Relaxed structures: NiAg2Cu5

In NiAg2Cu5, one Cu atom in 20 (next to 2 Ag and 10 Cu) was replaced by Li, Zn or Pt. All runs used one cell of 32 atoms, in which the atoms and the lattice relaxed.

NiAg2Cu5 (Pmmm), relaxed in HSE06:
{"group": "Pmmm", "cell": {"a": 2.718, "b": 5.372, "c": 7.277}, "sites": [["Ag", "1c", 0, 0, 0.5], ["Ag", "1e", 0, 0.5, 0], ["Cu", "1g", 0, 0.5, 0.5], ["Cu", "4v", 0.5, 0.2435, 0.2441], ["Ni", "1a", 0, 0, 0]]}

Li substituting for Cu (next to 2 Ag and 10 Cu) in NiAg2Cu5 (Pmmm), 1 in 20, relaxed in r2SCAN:
{"group": "Fmmm", "cell": {"a": 10.609, "b": 10.76, "c": 14.471}, "sites": [["Ag", "8c", 0, 0.25, 0.25], ["Ag", "8e", 0.25, 0.25, 0], ["Ag", "8g", 0.2477, 0, 0.5], ["Ag", "8i", 0, 0, 0.2527], ["Cu", "4a", 0, 0, 0], ["Cu", "8h", 0, 0.2451, 0], ["Cu", "32p", 0.1265, 0.1236, 0.1273], ["Cu", "32p", 0.1305, 0.1278, 0.3712], ["Li", "4b", 0, 0, 0.5], ["Ni", "8d", 0.25, 0, 0.25], ["Ni", "8f", 0.25, 0.25, 0.25]]}

Li substituting for Cu (next to 2 Ag and 10 Cu) in NiAg2Cu5 (Pmmm), 1 in 20, relaxed in PBEsol:
{"group": "Fmmm", "cell": {"a": 10.533, "b": 10.689, "c": 14.415}, "sites": [["Ag", "8c", 0, 0.25, 0.25], ["Ag", "8e", 0.25, 0.25, 0], ["Ag", "8g", 0.248, 0, 0.5], ["Ag", "8i", 0, 0, 0.2522], ["Cu", "4a", 0, 0, 0], ["Cu", "8h", 0, 0.2456, 0], ["Cu", "32p", 0.1264, 0.1238, 0.1271], ["Cu", "32p", 0.1297, 0.1275, 0.3716], ["Li", "4b", 0, 0, 0.5], ["Ni", "8d", 0.25, 0, 0.25], ["Ni", "8f", 0.25, 0.25, 0.25]]}

Li substituting for Cu (next to 2 Ag and 10 Cu) in NiAg2Cu5 (Pmmm), 1 in 20, relaxed in r2SCAN+rVV10:
{"group": "Fmmm", "cell": {"a": 10.556, "b": 10.715, "c": 14.391}, "sites": [["Ag", "8c", 0, 0.25, 0.25], ["Ag", "8e", 0.25, 0.25, 0], ["Ag", "8g", 0.2476, 0, 0.5], ["Ag", "8i", 0, 0, 0.2524], ["Cu", "4a", 0, 0, 0], ["Cu", "8h", 0, 0.2456, 0], ["Cu", "32p", 0.1265, 0.1237, 0.1271], ["Cu", "32p", 0.13, 0.1276, 0.3714], ["Li", "4b", 0, 0, 0.5], ["Ni", "8d", 0.25, 0, 0.25], ["Ni", "8f", 0.25, 0.25, 0.25]]}

Li substituting for Cu (next to 2 Ag and 10 Cu) in NiAg2Cu5 (Pmmm), 1 in 20, relaxed in HSE06:
{"group": "Fmmm", "cell": {"a": 10.759, "b": 10.918, "c": 14.565}, "sites": [["Ag", "8c", 0, 0.25, 0.25], ["Ag", "8e", 0.25, 0.25, 0], ["Ag", "8g", 0.2486, 0, 0.5], ["Ag", "8i", 0, 0, 0.2522], ["Cu", "4a", 0, 0, 0], ["Cu", "8h", 0, 0.2454, 0], ["Cu", "32p", 0.1275, 0.1238, 0.1281], ["Cu", "32p", 0.1312, 0.1273, 0.3705], ["Li", "4b", 0, 0, 0.5], ["Ni", "8d", 0.25, 0, 0.25], ["Ni", "8f", 0.25, 0.25, 0.25]]}

Zn substituting for Cu (next to 2 Ag and 10 Cu) in NiAg2Cu5 (Pmmm), 1 in 20, relaxed in r2SCAN:
{"group": "Fmmm", "cell": {"a": 10.594, "b": 10.727, "c": 14.516}, "sites": [["Ag", "8c", 0, 0.25, 0.25], ["Ag", "8e", 0.25, 0.25, 0], ["Ag", "8g", 0.249, 0, 0], ["Ag", "8i", 0, 0, 0.2504], ["Cu", "4a", 0, 0, 0], ["Cu", "8h", 0, 0.2479, 0], ["Cu", "32p", 0.127, 0.1248, 0.1274], ["Cu", "32p", 0.1286, 0.1258, 0.372], ["Ni", "8d", 0.25, 0, 0.25], ["Ni", "8f", 0.25, 0.25, 0.25], ["Zn", "4b", 0, 0, 0.5]]}

Zn substituting for Cu (next to 2 Ag and 10 Cu) in NiAg2Cu5 (Pmmm), 1 in 20, relaxed in PBEsol:
{"group": "Fmmm", "cell": {"a": 10.519, "b": 10.649, "c": 14.48}, "sites": [["Ag", "8c", 0, 0.25, 0.25], ["Ag", "8e", 0.25, 0.25, 0], ["Ag", "8g", 0.2491, 0, 0], ["Ag", "8i", 0, 0, 0.2504], ["Cu", "4a", 0, 0, 0], ["Cu", "8h", 0, 0.2479, 0], ["Cu", "32p", 0.1267, 0.1248, 0.1272], ["Cu", "32p", 0.1283, 0.1258, 0.3722], ["Ni", "8d", 0.25, 0, 0.25], ["Ni", "8f", 0.25, 0.25, 0.25], ["Zn", "4b", 0, 0, 0.5]]}

Zn substituting for Cu (next to 2 Ag and 10 Cu) in NiAg2Cu5 (Pmmm), 1 in 20, relaxed in r2SCAN+rVV10:
{"group": "Fmmm", "cell": {"a": 10.546, "b": 10.674, "c": 14.448}, "sites": [["Ag", "8c", 0, 0.25, 0.25], ["Ag", "8e", 0.25, 0.25, 0], ["Ag", "8g", 0.249, 0, 0], ["Ag", "8i", 0, 0, 0.2504], ["Cu", "4a", 0, 0, 0], ["Cu", "8h", 0, 0.248, 0], ["Cu", "32p", 0.1268, 0.1248, 0.1273], ["Cu", "32p", 0.1284, 0.1258, 0.3722], ["Ni", "8d", 0.25, 0, 0.25], ["Ni", "8f", 0.25, 0.25, 0.25], ["Zn", "4b", 0, 0, 0.5]]}

Zn substituting for Cu (next to 2 Ag and 10 Cu) in NiAg2Cu5 (Pmmm), 1 in 20, relaxed in HSE06:
{"group": "Fmmm", "cell": {"a": 10.767, "b": 10.915, "c": 14.55}, "sites": [["Ag", "8c", 0, 0.25, 0.25], ["Ag", "8e", 0.25, 0.25, 0], ["Ag", "8g", 0.2491, 0, 0], ["Ag", "8i", 0, 0, 0.2504], ["Cu", "4a", 0, 0, 0], ["Cu", "8h", 0, 0.2479, 0], ["Cu", "32p", 0.128, 0.1247, 0.1283], ["Cu", "32p", 0.1296, 0.1258, 0.3711], ["Ni", "8d", 0.25, 0, 0.25], ["Ni", "8f", 0.25, 0.25, 0.25], ["Zn", "4b", 0, 0, 0.5]]}

Pt substituting for Cu (next to 2 Ag and 10 Cu) in NiAg2Cu5 (Pmmm), 1 in 20, relaxed in r2SCAN:
{"group": "Fmmm", "cell": {"a": 10.706, "b": 10.754, "c": 14.371}, "sites": [["Ag", "8c", 0, 0.25, 0.25], ["Ag", "8e", 0.25, 0.25, 0], ["Ag", "8g", 0.2438, 0, 0], ["Ag", "8i", 0, 0, 0.2508], ["Cu", "4a", 0, 0, 0], ["Cu", "8h", 0, 0.2478, 0], ["Cu", "32p", 0.1269, 0.1253, 0.1279], ["Cu", "32p", 0.1299, 0.1256, 0.372], ["Ni", "8d", 0.25, 0, 0.25], ["Ni", "8f", 0.25, 0.25, 0.25], ["Pt", "4b", 0, 0, 0.5]]}

Pt substituting for Cu (next to 2 Ag and 10 Cu) in NiAg2Cu5 (Pmmm), 1 in 20, relaxed in PBEsol:
{"group": "Fmmm", "cell": {"a": 10.633, "b": 10.69, "c": 14.313}, "sites": [["Ag", "8c", 0, 0.25, 0.25], ["Ag", "8e", 0.25, 0.25, 0], ["Ag", "8g", 0.2441, 0, 0], ["Ag", "8i", 0, 0, 0.2509], ["Cu", "4a", 0, 0, 0], ["Cu", "8h", 0, 0.248, 0], ["Cu", "32p", 0.1266, 0.1252, 0.1277], ["Cu", "32p", 0.1296, 0.1257, 0.3722], ["Ni", "8d", 0.25, 0, 0.25], ["Ni", "8f", 0.25, 0.25, 0.25], ["Pt", "4b", 0, 0, 0.5]]}

Pt substituting for Cu (next to 2 Ag and 10 Cu) in NiAg2Cu5 (Pmmm), 1 in 20, relaxed in r2SCAN+rVV10:
{"group": "Fmmm", "cell": {"a": 10.662, "b": 10.711, "c": 14.286}, "sites": [["Ag", "8c", 0, 0.25, 0.25], ["Ag", "8e", 0.25, 0.25, 0], ["Ag", "8g", 0.2438, 0, 0], ["Ag", "8i", 0, 0, 0.251], ["Cu", "4a", 0, 0, 0], ["Cu", "8h", 0, 0.2477, 0], ["Cu", "32p", 0.1266, 0.1253, 0.1278], ["Cu", "32p", 0.1299, 0.1258, 0.3721], ["Ni", "8d", 0.25, 0, 0.25], ["Ni", "8f", 0.25, 0.25, 0.25], ["Pt", "4b", 0, 0, 0.5]]}

Pt substituting for Cu (next to 2 Ag and 10 Cu) in NiAg2Cu5 (Pmmm), 1 in 20, relaxed in HSE06:
{"group": "Fmmm", "cell": {"a": 10.83, "b": 10.904, "c": 14.462}, "sites": [["Ag", "8c", 0, 0.25, 0.25], ["Ag", "8e", 0.25, 0.25, 0], ["Ag", "8g", 0.2446, 0, 0], ["Ag", "8i", 0, 0, 0.2505], ["Cu", "4a", 0, 0, 0], ["Cu", "8h", 0, 0.2494, 0], ["Cu", "32p", 0.128, 0.1254, 0.1286], ["Cu", "32p", 0.1294, 0.125, 0.3719], ["Ni", "8d", 0.25, 0, 0.25], ["Ni", "8f", 0.25, 0.25, 0.25], ["Pt", "4b", 0, 0, 0.5]]}
